Relaxed structures: Sc2GaAl2N5

One point defect at a time was put into Sc2GaAl2N5: N vacancy (site 4 of 5); Al vacancy (site 1 of 2); Sc vacancy (site 2 of 2). The perfect cell has 40 atoms. Its lattice was held, and the atoms relaxed.

Sc2GaAl2N5 (R3m), relaxed in r2SCAN+D3(BJ):
{"group": "R3m", "cell": {"a": 3.017, "c": 36.62}, "sites": [["Al", "3a", 0, 0, 0.6008], ["Al", "3a", 0, 0, 0.8003], ["Ga", "3a", 0, 0, 0.9987], ["N", "3a", 0, 0, 0.1028], ["N", "3a", 0, 0, 0.2983], ["N", "3a", 0, 0, 0.4976], ["N", "3a", 0, 0, 0.6976], ["N", "3a", 0, 0, 0.9034], ["Sc", "3a", 0, 0, 0.2006], ["Sc", "3a", 0, 0, 0.4]]}

A neutral N vacancy (site 4 of 5) in Sc2GaAl2N5 (R3m), 40-atom cell, relaxed in r2SCAN:
{"group": "R3m", "cell": {"a": 6.059, "c": 36.766}, "sites": [["Al", "3a", 0, 0, 0.7], ["Al", "3a", 0, 0, 0.8992], ["Al", "9b", 0.0003, 0.5002, 0.8993], ["Al", "9b", 0.0114, 0.5057, 0.6984], ["Ga", "3a", 0, 0, 0.5011], ["Ga", "9b", 0.1674, 0.3348, 0.8349], ["N", "3a", 0, 0, 0.0024], ["N", "3a", 0, 0, 0.2016], ["N", "3a", 0, 0, 0.5965], ["N", "3a", 0, 0, 0.8024], ["N", "9b", 0, 0.5, 0.5964], ["N", "9b", 0.0002, 0.5001, 0.3971], ["N", "9b", 0.003, 0.5015, 0.0035], ["N", "9b", 0.1668, 0.3336, 0.5349], ["N", "9b", 0.167, 0.334, 0.1358], ["Sc", "3a", 0, 0, 0.1], ["Sc", "3a", 0, 0, 0.2996], ["Sc", "9b", 0.001, 0.5005, 0.2989], ["Sc", "9b", 0.1692, 0.3384, 0.434]]}

A neutral N vacancy (site 4 of 5) in Sc2GaAl2N5 (R3m), 40-atom cell, relaxed in PBEsol:
{"group": "R3m", "cell": {"a": 6.049, "c": 36.619}, "sites": [["Al", "3a", 0, 0, 0.7], ["Al", "3a", 0, 0, 0.8995], ["Al", "9b", 0.0002, 0.5001, 0.8995], ["Al", "9b", 0.0103, 0.5052, 0.6985], ["Ga", "3a", 0, 0, 0.501], ["Ga", "9b", 0.1675, 0.3349, 0.8348], ["N", "3a", 0, 0, 0.0023], ["N", "3a", 0, 0, 0.2016], ["N", "3a", 0, 0, 0.5967], ["N", "3a", 0, 0, 0.8019], ["N", "9b", 0, 0.5, 0.5966], ["N", "9b", 0.0004, 0.5002, 0.3973], ["N", "9b", 0.0029, 0.5015, 0.0033], ["N", "9b", 0.1669, 0.3338, 0.5349], ["N", "9b", 0.1672, 0.3344, 0.1355], ["Sc", "3a", 0, 0, 0.0999], ["Sc", "3a", 0, 0, 0.2997], ["Sc", "9b", 0.0009, 0.5005, 0.2991], ["Sc", "9b", 0.1694, 0.3389, 0.434]]}

A neutral N vacancy (site 4 of 5) in Sc2GaAl2N5 (R3m), 40-atom cell, relaxed in r2SCAN+D3(BJ):
{"group": "R3m", "cell": {"a": 6.034, "c": 36.62}, "sites": [["Al", "3a", 0, 0, 0.7], ["Al", "3a", 0, 0, 0.8992], ["Al", "9b", 0.0003, 0.5002, 0.8993], ["Al", "9b", 0.011, 0.5055, 0.6984], ["Ga", "3a", 0, 0, 0.5012], ["Ga", "9b", 0.1673, 0.3347, 0.8349], ["N", "3a", 0, 0, 0.0024], ["N", "3a", 0, 0, 0.2016], ["N", "3a", 0, 0, 0.5964], ["N", "3a", 0, 0, 0.8024], ["N", "9b", 0, 0.5, 0.5964], ["N", "9b", 0.0002, 0.5001, 0.3971], ["N", "9b", 0.0031, 0.5015, 0.0035], ["N", "9b", 0.1668, 0.3336, 0.5349], ["N", "9b", 0.167, 0.3341, 0.1358], ["Sc", "3a", 0, 0, 0.1], ["Sc", "3a", 0, 0, 0.2996], ["Sc", "9b", 0.001, 0.5005, 0.2989], ["Sc", "9b", 0.1691, 0.3381, 0.434]]}

A neutral Al vacancy (site 1 of 2) in Sc2GaAl2N5 (R3m), 40-atom cell, spin-polarized, relaxed in r2SCAN:
{"group": "R3m", "cell": {"a": 6.059, "c": 36.766}, "sites": [["Al", "3a", 0, 0, 0.6988], ["Al", "9b", 0.003, 0.5015, 0.9], ["Al", "9b", 0.0038, 0.5019, 0.6996], ["Ga", "3a", 0, 0, 0.4981], ["Ga", "9b", 0.0049, 0.5024, 0.5029], ["N", "3a", 0, 0, 0.0022], ["N", "3a", 0, 0, 0.201], ["N", "3a", 0, 0, 0.3975], ["N", "3a", 0, 0, 0.597], ["N", "3a", 0, 0, 0.8035], ["N", "9b", 0.0002, 0.5001, 0.8021], ["N", "9b", 0.0236, 0.5118, 0.2006], ["N", "9b", 0.1672, 0.3344, 0.7307], ["N", "9b", 0.1681, 0.3362, 0.3361], ["N", "9b", 0.1766, 0.3532, 0.9309], ["Sc", "3a", 0, 0, 0.1005], ["Sc", "3a", 0, 0, 0.3023], ["Sc", "9b", 0.167, 0.334, 0.433], ["Sc", "9b", 0.1689, 0.3378, 0.6306]]}

A neutral Al vacancy (site 1 of 2) in Sc2GaAl2N5 (R3m), 40-atom cell, spin-polarized, relaxed in PBEsol (doubtful):
{"group": "R3m", "cell": {"a": 6.049, "c": 36.619}, "sites": [["Al", "3a", 0, 0, 0.699], ["Al", "9b", 0.0017, 0.5009, 0.8999], ["Al", "9b", 0.0033, 0.5017, 0.6996], ["Ga", "3a", 0, 0, 0.4993], ["Ga", "9b", 0.0081, 0.504, 0.5033], ["N", "3a", 0, 0, 0.0019], ["N", "3a", 0, 0, 0.2016], ["N", "3a", 0, 0, 0.3974], ["N", "3a", 0, 0, 0.5969], ["N", "3a", 0, 0, 0.8027], ["N", "9b", 0.0016, 0.5008, 0.8015], ["N", "9b", 0.0223, 0.5111, 0.2001], ["N", "9b", 0.167, 0.334, 0.7306], ["N", "9b", 0.1683, 0.3365, 0.336], ["N", "9b", 0.1762, 0.3525, 0.9315], ["Sc", "3a", 0, 0, 0.1006], ["Sc", "3a", 0, 0, 0.302], ["Sc", "9b", 0.1668, 0.3335, 0.4333], ["Sc", "9b", 0.1694, 0.3387, 0.6305]]}

A neutral Al vacancy (site 1 of 2) in Sc2GaAl2N5 (R3m), 40-atom cell, spin-polarized, relaxed in r2SCAN+D3(BJ):
{"group": "R3m", "cell": {"a": 6.034, "c": 36.62}, "sites": [["Al", "3a", 0, 0, 0.6988], ["Al", "9b", 0.0028, 0.5014, 0.8999], ["Al", "9b", 0.0037, 0.5018, 0.6996], ["Ga", "3a", 0, 0, 0.4982], ["Ga", "9b", 0.0051, 0.5025, 0.503], ["N", "3a", 0, 0, 0.0022], ["N", "3a", 0, 0, 0.2011], ["N", "3a", 0, 0, 0.3974], ["N", "3a", 0, 0, 0.5969], ["N", "3a", 0, 0, 0.8035], ["N", "9b", 0.0003, 0.5002, 0.8022], ["N", "9b", 0.0228, 0.5114, 0.2006], ["N", "9b", 0.1672, 0.3343, 0.7307], ["N", "9b", 0.1681, 0.3362, 0.3361], ["N", "9b", 0.1764, 0.3527, 0.9308], ["Sc", "3a", 0, 0, 0.1005], ["Sc", "3a", 0, 0, 0.3023], ["Sc", "9b", 0.167, 0.3341, 0.433], ["Sc", "9b", 0.1689, 0.3378, 0.6306]]}

A neutral Sc vacancy (site 2 of 2) in Sc2GaAl2N5 (R3m), 40-atom cell, spin-polarized, relaxed in r2SCAN:
{"group": "R3m", "cell": {"a": 6.059, "c": 36.766}, "sites": [["Al", "3a", 0, 0, 0.1985], ["Al", "3a", 0, 0, 0.3986], ["Al", "9b", 0.0029, 0.5014, 0.3993], ["Al", "9b", 0.0098, 0.5049, 0.2013], ["Ga", "3a", 0, 0, 0.0037], ["Ga", "9b", 0.1702, 0.3404, 0.3326], ["N", "3a", 0, 0, 0.0968], ["N", "3a", 0, 0, 0.3022], ["N", "3a", 0, 0, 0.5022], ["N", "3a", 0, 0, 0.7022], ["N", "3a", 0, 0, 0.8972], ["N", "9b", 0.0088, 0.5044, 0.8955], ["N", "9b", 0.1667, 0.3334, 0.0358], ["N", "9b", 0.1668, 0.3337, 0.43], ["N", "9b", 0.1669, 0.3338, 0.835], ["N", "9b", 0.1714, 0.3429, 0.6377], ["Sc", "3a", 0, 0, 0.8005], ["Sc", "9b", 0.1667, 0.3335, 0.1328], ["Sc", "9b", 0.1672, 0.3344, 0.9327]]}

A neutral Sc vacancy (site 2 of 2) in Sc2GaAl2N5 (R3m), 40-atom cell, spin-polarized, relaxed in PBEsol (doubtful):
{"group": "R3m", "cell": {"a": 6.049, "c": 36.619}, "sites": [["Al", "3a", 0, 0, 0.1991], ["Al", "3a", 0, 0, 0.3988], ["Al", "9b", 0.0019, 0.5009, 0.3994], ["Al", "9b", 0.0106, 0.5053, 0.2016], ["Ga", "3a", 0, 0, 0.0025], ["Ga", "9b", 0.1705, 0.3411, 0.3321], ["N", "3a", 0, 0, 0.097], ["N", "3a", 0, 0, 0.3019], ["N", "3a", 0, 0, 0.5021], ["N", "3a", 0, 0, 0.7023], ["N", "3a", 0, 0, 0.8972], ["N", "9b", 0.0101, 0.505, 0.8955], ["N", "9b", 0.1667, 0.3335, 0.4304], ["N", "9b", 0.1668, 0.3336, 0.8348], ["N", "9b", 0.1674, 0.3349, 0.036], ["N", "9b", 0.1724, 0.3447, 0.6375], ["Sc", "3a", 0, 0, 0.8007], ["Sc", "9b", 0.0001, 0.5, 0.7997], ["Sc", "9b", 0.1672, 0.3344, 0.9326]]}

A neutral Sc vacancy (site 2 of 2) in Sc2GaAl2N5 (R3m), 40-atom cell, spin-polarized, relaxed in r2SCAN+D3(BJ):
{"group": "R3m", "cell": {"a": 6.034, "c": 36.62}, "sites": [["Al", "3a", 0, 0, 0.1985], ["Al", "3a", 0, 0, 0.3986], ["Al", "9b", 0.0028, 0.5014, 0.3993], ["Al", "9b", 0.0094, 0.5047, 0.2013], ["Ga", "3a", 0, 0, 0.0037], ["Ga", "9b", 0.1701, 0.3401, 0.3327], ["N", "3a", 0, 0, 0.0967], ["N", "3a", 0, 0, 0.3022], ["N", "3a", 0, 0, 0.5022], ["N", "3a", 0, 0, 0.7022], ["N", "3a", 0, 0, 0.8971], ["N", "9b", 0.0082, 0.5041, 0.8956], ["N", "9b", 0.1667, 0.3335, 0.0357], ["N", "9b", 0.1668, 0.3336, 0.43], ["N", "9b", 0.1669, 0.3337, 0.8351], ["N", "9b", 0.1712, 0.3423, 0.6376], ["Sc", "3a", 0, 0, 0.8005], ["Sc", "9b", 0.1668, 0.3335, 0.1328], ["Sc", "9b", 0.1672, 0.3343, 0.9328]]}
